Orthorhombic TaNbS5 from first principles

TaNbS5 was derived from TaNbO5 (C2/m; itself made from Ta2O5 by substitution) by replacing O by S.

Method
PBE: plane-wave DFT (VASP), gave the structure
MACE-MPA-0: machine-learned potential, relaxed for itself

Computing times, on virtual CPUs of a shared server
Method | k-points | One run
PBE (VASP) | 4×4×7 | 2.6 min on 8 CPUs
MACE-MPA-0 | n/a | under 1 s on 1 CPU
One run is the wall time to compute the 14-atom cell from scratch, at fixed geometry with those k-points, plus any analysis of its bands, orbitals and charges, which differs between methods.

A machine-learned potential finds that this structure, once disturbed, distorts and gains at least 60 meV per atom. The density of states is a broadened average over interpolated bands, and can be 20% or more from the value at the Fermi level itself. The formation energy's elemental references include the S8 molecule.

Structure
The crystal is orthorhombic (Imma). Its primitive cell in extended XYZ format, in Å:
14
Lattice="-4.7422 7.9712 0.1966 4.7422 7.9712 0.1966 0 -1.3551 -4.6469" pbc="T T T"
S -2.395 8.918 -1.34
S 2.395 5.669 -2.914
S 0 7.971 -3.585
S 0 14.344 -0.401
S 0 11.304 -2.036
S 2.395 8.918 -1.34
S -2.395 5.669 -2.914
S 0 0.243 -3.852
S 0 6.616 -0.669
S 0 3.284 -2.218
Nb 0 13.798 -2.763
Nb 0 0.789 -1.491
Ta 0 9.17 -1.414
Ta 0 5.417 -2.84

Properties
Method | Formation energy (eV/atom) | Volume per atom (Å³) | Density of states within 0.4 eV of E_F (states/eV per atom)
PBE | −0.632 | 24.91 | 0.41
MACE-MPA-0 | −0.609 | 24.99 | n/a

It has no band gap in PBE, and the states at the Fermi level are mainly S p.

Stability
At 0 K, MACE-MPA-0 finds it unstable, with imaginary vibration at the zone centre (down to 115i cm⁻¹).